Computed properties of Na2Cu2MoO6 (C2)

Na2Cu2MoO6 was built from Na2Cu2TeO6 (C2/m) by replacing Te by Mo.

The DFT code relaxed the cell in PBEsol, with the DFT code's soft PAW datasets, plane waves to 420 eV, Gaussian smearing of 0.02 eV. That geometry also served for the hybrid HSE06. A copy was also relaxed with the machine-learned potential PET-OMat-S.

Computing times, on virtual CPUs of a shared Intel Xeon (Granite Rapids) server
Method | k-points | Work | Runs | Total CPU time
PBEsol | 6×6×5 | 3 cells of 11 atoms, relaxed | 38 | 84 min
r2SCAN+rVV10 | 6×6×5 | 3 cells of 11 atoms, fixed geometry | 20 | 37 min
HSE06 | 3×3×3 | 3 cells of 11 atoms, fixed geometry | 3 | 23 min
PET-OMat-S | n/a | 3 cells of 11 atoms, relaxed, some with phonons and elastic constants | 188 | 1.1 min
This crystal was computed as one of a series. A total includes any relaxation, mostly from another method's geometry, and further runs for band edges, spin states, other properties or references, whose cells and meshes can differ.

To within 0.02 Å, the relaxed crystal has the higher symmetry C2/m. In a test of crystals so near a higher symmetry, about one in twenty had stopped over 1 meV per atom short of its minimum. Bulk Na2Cu2MoO6 was computed with one antiparallel order, which can lower its symmetry. At its relaxed geometry under PBEsol, the parallel order ends within 15 meV per magnetic atom, so the true order is left open.

The crystal is monoclinic (C2). Its primitive cell in POSCAR format:
Na2Cu2MoO6
1.0
-1.2368 -4.2285 -2.6448
-1.2368 4.2285 -2.6448
6.0186 0 0.0484
O Na Cu Mo
6 2 2 1
Direct
0.7531 0.7531 0.6533
0.0248 0.3494 0.7202
0.2469 0.2469 0.3467
0.3494 0.0248 0.72
0.9752 0.6506 0.28
0.6506 0.9752 0.2798
0.8192 0.1808 0
0.1807 0.8193 0
0.3346 0.6654 0.5
0.6655 0.3345 0.5
0.9999 0.0001 0.5

Na has 6 O at 2.30 to 2.49 Å; Cu has 4 O at 1.95 to 1.96 Å; Mo has 6 O at 1.89 to 2.02 Å.

Band gap (eV): PBEsol gives 0.61, HSE06 gives 3.05
Formation energy (eV/atom): PBEsol gives −1.377
Volume per atom (Å³): PBEsol gives 12.19, PET-OMat-S gives 12.68
Bulk modulus (GPa): PET-OMat-S gives 66

In PBEsol the gap is indirect; the valence edge is mainly O p and Cu d; the conduction edge is mainly Cu d and O p.

At 0 K, PET-OMat-S finds no imaginary vibration in a supercell of 44 atoms.